Magnetic moments of Ag2FeCrF7 (Imma)

The starting structure is that of Na2Fe2F7 (Imm2), with the Fe on one of its sites replaced by Cr, and Na replaced by Ag.

VASP relaxed the atoms and the lattice in PBE+U, with PBE PAW potentials (F, Cr_pv, Fe_pv, Ag), a 520 eV cutoff, Gaussian smearing of 0.05 eV, U = 3.7 eV on Cr d, U = 5.3 eV on Fe d and 4×4×4 k-points along the computed cell's own vectors. r2SCAN was run once at that geometry, with no U, from the same starting spins. Its potential for Cr has the 3p shell in the core. The spins are collinear and spin–orbit coupling is left out, so no moment has an orbital part. An atom's moment is the part within a sphere round it, so the atoms' moments needn't add up to the cell's. In a test, such moments on V to Ni lay typically 0.2 to 0.4 μB from measured ordered moments. In a test, a search of spin orders like the one below ended with antiparallel spins for three in four known antiferromagnets, and with parallel ones for seven in eight ferromagnets.

Computing times, on virtual CPUs of a shared Intel Xeon server
Method | k-points | Work | Runs | Total CPU time
PBE+U (VASP) | 4×4×4 | 1 cell of 22 atoms, relaxed | 5 | 15 h
r2SCAN (VASP) | 4×4×4 | 1 cell of 22 atoms, fixed geometry | 1 | 4.4 h
A total includes any relaxation, mostly from another method's geometry, and further runs for band edges, spin states, other properties or references, whose cells and meshes can differ.

The PBE+U formation energy is against the pure elements, each relaxed by the same method but with no U on Cr or Fe. It includes the fitted corrections of Wang et al. (2021) that the Materials Project uses: −0.462 eV for each F, −1.999 eV for each Cr and −2.256 eV for each Fe. In a test on known compounds, such values lay typically 0.05 eV per atom from measured enthalpies, and over 0.18 in one case of ten. It doesn't show whether the crystal is stable against other compounds.

The crystal is orthorhombic (Imma). Its 22-atom cell in fractional coordinates:
a, b, c = 7.618, 7.618, 7.618 Å; α, β, γ = 121.31°, 90.61°, 118.01°
F 0.5126 0.8553 0.6573
F 0.198 0.8553 0.3427
F 0.2042 0.3744 0.4482
F 0.9263 0.756 0.5518
F 0.9263 0.3744 0.1703
F 0.2042 0.756 0.8297
F 0.5713 0.5195 0.6703
F 0.8492 0.9011 0.3297
F 0.8492 0.5195 0.9482
F 0.5713 0.9011 0.0518
F 0.0033 0.0033 0
F 0.2629 0.4202 0.8427
F 0.5775 0.4202 0.1573
F 0.7722 0.2722 0.5
Cr 0.3878 0.6378 0.75
Cr 0.8878 0.6378 0.25
Fe 0.8878 0.6378 0.75
Fe 0.8878 0.1378 0.25
Ag 0.8878 0.1378 0.75
Ag 0.3878 0.1378 0.25
Ag 0.3878 0.1378 0.75
Ag 0.3878 0.6378 0.25

Spin moments in μB, in the same order of atoms:
PBE+U: 0.00 0.00 0.02 0.02 0.02 0.02 0.02 0.02 0.02 0.02 0.04 0.00 0.00 0.04 2.95 2.95 3.78 3.78 0.00 0.00 0.00 0.00
r2SCAN: 0.00 0.00 0.04 0.04 0.04 0.04 0.04 0.04 0.04 0.04 0.07 0.00 0.00 0.07 2.92 2.92 3.75 3.75 0.00 0.00 0.00 0.00

Net spin moment of the 22-atom cell: PBE+U gives 14.00 μB, r2SCAN gives 14.11 μB
Formation energy: PBE+U gives −2.274 eV/atom
Volume: PBE+U gives 14.27 Å³ per atom

In PBE+U the state given has parallel spins, and a gap at the computed k-points. Its spins started with sizes of 4 μB on Cr and 5 μB on Fe. The crystal was first relaxed from a start with parallel spins, and two other patterns of signs were then tried at that geometry. The first state is the one given. The nearest other had antiparallel spins that don't cancel, with a net moment of 8.00 μB for this cell, and lay 2 meV per atom of Cr or Fe above it. So small a difference leaves the true order open. The relaxation kept the symmetry of the atoms and their starting spins. Any distortions of under 0.02 Å were then averaged out. The crystal started in the space group Imm2 and ended in Imma.